Relaxed structures: CsPdO6Br

In CsPdO6Br, every Cs atom was replaced by Na, K or Rb. Each began in the structure of CsPdO6Br, and the atoms and the lattice relaxed within its symmetry.

CsPdO6Br (P312), relaxed in r2SCAN+D3(BJ)-ATM (our DFT code):
{"group": "P312", "cell": {"a": 4.998, "c": 6.796}, "sites": [["Br", "1f", "2/3", "1/3", 0.5], ["Cs", "1a", 0, 0, 0], ["O", "6l", 0.3819, 0.0269, 0.6529], ["Pd", "1d", "1/3", "2/3", 0.5]]}

CsPdO6Br (P312), relaxed in mBEEF (VASP):
{"group": "P312", "cell": {"a": 5.015, "c": 6.87}, "sites": [["Br", "1f", "2/3", "1/3", 0.5], ["Cs", "1a", 0, 0, 0], ["O", "6l", 0.3843, 0.0271, 0.6508], ["Pd", "1d", "1/3", "2/3", 0.5]]}

NaPdO6Br (P312), relaxed in PBEsol (VASP):
{"group": "P312", "cell": {"a": 4.99, "c": 5.188}, "sites": [["Br", "1f", "2/3", "1/3", 0.5], ["Na", "1a", 0, 0, 0], ["O", "6l", 0.3787, 0.0228, 0.7009], ["Pd", "1d", "1/3", "2/3", 0.5]]}

NaPdO6Br (P312), relaxed in LDA (our DFT code):
{"group": "P312", "cell": {"a": 4.939, "c": 4.975}, "sites": [["Br", "1f", "2/3", "1/3", 0.5], ["Na", "1a", 0, 0, 0], ["O", "6l", 0.3782, 0.0232, 0.7068], ["Pd", "1d", "1/3", "2/3", 0.5]]}

NaPdO6Br (P312), relaxed in r2SCAN+D3(BJ)-ATM (our DFT code):
{"group": "P312", "cell": {"a": 4.975, "c": 5.074}, "sites": [["Br", "1f", "2/3", "1/3", 0.5], ["Na", "1a", 0, 0, 0], ["O", "6l", 0.3798, 0.0264, 0.7038], ["Pd", "1d", "1/3", "2/3", 0.5]]}

NaPdO6Br (P312), relaxed in mBEEF (VASP):
{"group": "P312", "cell": {"a": 4.979, "c": 5.118}, "sites": [["Br", "1f", "2/3", "1/3", 0.5], ["Na", "1a", 0, 0, 0], ["O", "6l", 0.3807, 0.0263, 0.7015], ["Pd", "1d", "1/3", "2/3", 0.5]]}

KPdO6Br (P312), relaxed in LDA (our DFT code):
{"group": "P312", "cell": {"a": 4.95, "c": 5.82}, "sites": [["Br", "1f", "2/3", "1/3", 0.5], ["K", "1a", 0, 0, 0], ["O", "6l", 0.3798, 0.0237, 0.6772], ["Pd", "1d", "1/3", "2/3", 0.5]]}

KPdO6Br (P312), relaxed in r2SCAN+D3(BJ)-ATM (our DFT code):
{"group": "P312", "cell": {"a": 4.989, "c": 5.98}, "sites": [["Br", "1f", "2/3", "1/3", 0.5], ["K", "1a", 0, 0, 0], ["O", "6l", 0.3817, 0.0268, 0.6735], ["Pd", "1d", "1/3", "2/3", 0.5]]}

KPdO6Br (P312), relaxed in mBEEF (VASP):
{"group": "P312", "cell": {"a": 5.003, "c": 6.042}, "sites": [["Br", "1f", "2/3", "1/3", 0.5], ["K", "1a", 0, 0, 0], ["O", "6l", 0.3837, 0.0269, 0.6711], ["Pd", "1d", "1/3", "2/3", 0.5]]}

RbPdO6Br (P312), relaxed in PBEsol (VASP):
{"group": "P312", "cell": {"a": 5.011, "c": 6.344}, "sites": [["Br", "1f", "2/3", "1/3", 0.5], ["O", "6l", 0.3808, 0.0233, 0.6647], ["Pd", "1d", "1/3", "2/3", 0.5], ["Rb", "1a", 0, 0, 0]]}

RbPdO6Br (P312), relaxed in LDA (our DFT code):
{"group": "P312", "cell": {"a": 4.955, "c": 6.176}, "sites": [["Br", "1f", "2/3", "1/3", 0.5], ["O", "6l", 0.38, 0.0237, 0.6671], ["Pd", "1d", "1/3", "2/3", 0.5], ["Rb", "1a", 0, 0, 0]]}

RbPdO6Br (P312), relaxed in r2SCAN+D3(BJ)-ATM (our DFT code):
{"group": "P312", "cell": {"a": 4.994, "c": 6.362}, "sites": [["Br", "1f", "2/3", "1/3", 0.5], ["O", "6l", 0.3819, 0.0269, 0.6632], ["Pd", "1d", "1/3", "2/3", 0.5], ["Rb", "1a", 0, 0, 0]]}

RbPdO6Br (P312), relaxed in mBEEF (VASP):
{"group": "P312", "cell": {"a": 5.009, "c": 6.416}, "sites": [["Br", "1f", "2/3", "1/3", 0.5], ["O", "6l", 0.3841, 0.027, 0.6613], ["Pd", "1d", "1/3", "2/3", 0.5], ["Rb", "1a", 0, 0, 0]]}

RbPdO6Br (P312), held on the lattice of CsPdO6Br, relaxed in r2SCAN (our DFT code):
{"group": "P312", "cell": {"a": 5.006, "c": 6.826}, "sites": [["Br", "1f", "2/3", "1/3", 0.5], ["O", "6l", 0.3817, 0.0271, 0.6527], ["Pd", "1d", "1/3", "2/3", 0.5], ["Rb", "1a", 0, 0, 0]]}

RbPdO6Br (P312), held on the lattice of CsPdO6Br, relaxed in PBEsol (VASP):
{"group": "P312", "cell": {"a": 5.017, "c": 6.723}, "sites": [["Br", "1f", "2/3", "1/3", 0.5], ["O", "6l", 0.3801, 0.0231, 0.656], ["Pd", "1d", "1/3", "2/3", 0.5], ["Rb", "1a", 0, 0, 0]]}

RbPdO6Br (P312), held on the lattice of CsPdO6Br, relaxed in LDA (our DFT code):
{"group": "P312", "cell": {"a": 4.96, "c": 6.568}, "sites": [["Br", "1f", "2/3", "1/3", 0.5], ["O", "6l", 0.3791, 0.0234, 0.6578], ["Pd", "1d", "1/3", "2/3", 0.5], ["Rb", "1a", 0, 0, 0]]}

RbPdO6Br (P312), held on the lattice of CsPdO6Br, relaxed in r2SCAN+D3(BJ)-ATM (our DFT code):
{"group": "P312", "cell": {"a": 4.998, "c": 6.796}, "sites": [["Br", "1f", "2/3", "1/3", 0.5], ["O", "6l", 0.3809, 0.0266, 0.6535], ["Pd", "1d", "1/3", "2/3", 0.5], ["Rb", "1a", 0, 0, 0]]}

RbPdO6Br (P312), held on the lattice of CsPdO6Br, relaxed in mBEEF (VASP):
{"group": "P312", "cell": {"a": 5.015, "c": 6.871}, "sites": [["Br", "1f", "2/3", "1/3", 0.5], ["O", "6l", 0.3832, 0.0267, 0.6513], ["Pd", "1d", "1/3", "2/3", 0.5], ["Rb", "1a", 0, 0, 0]]}
